Relaxed structures: InGa4As5

Films of InGa4As5 with (100) faces were cut to different thicknesses. Each has the bulk's composition, and bare surfaces. Indices refer to the conventional cell of the ordered crystal (Imm2). On the cubic axes of the simpler crystal in which Ga and In aren't told apart, (100) is of the type {110}. The in-plane lattice was held at the bulk's, and all atoms relaxed.

InGa4As5 (Imm2), relaxed in PBE (GPAW):
{"group": "Imm2", "cell": {"a": 4.136, "b": 20.689, "c": 5.847}, "sites": [["As", "2b", 0, 0.5, 0.2218], ["As", "4d", 0, 0.1058, 0.2571], ["As", "4d", 0, 0.3, 0.2562], ["Ga", "4d", 0, 0.2025, 0.0017], ["Ga", "4d", 0, 0.3969, 0.9994], ["In", "2a", 0, 0, 0.9993]]}
